Relaxed structures: CsBiNb2O7

In CsBiNb2O7, every Bi atom was replaced by Sc, In, Sb or Tl. Each began in the structure of CsBiNb2O7, and the atoms and the lattice relaxed within its symmetry.

CsTlNb2O7 (P4/mmm), held on the lattice of CsBiNb2O7, relaxed in PBEsol (Quantum ESPRESSO):
{"group": "P4/mmm", "cell": {"a": 3.872, "c": 11.275}, "sites": [["Cs", "1b", 0, 0, 0.5], ["Nb", "2h", 0.5, 0.5, 0.2032], ["O", "1c", 0.5, 0.5, 0], ["O", "2h", 0.5, 0.5, 0.3607], ["O", "4i", 0, 0.5, 0.1677], ["Tl", "1a", 0, 0, 0]]}
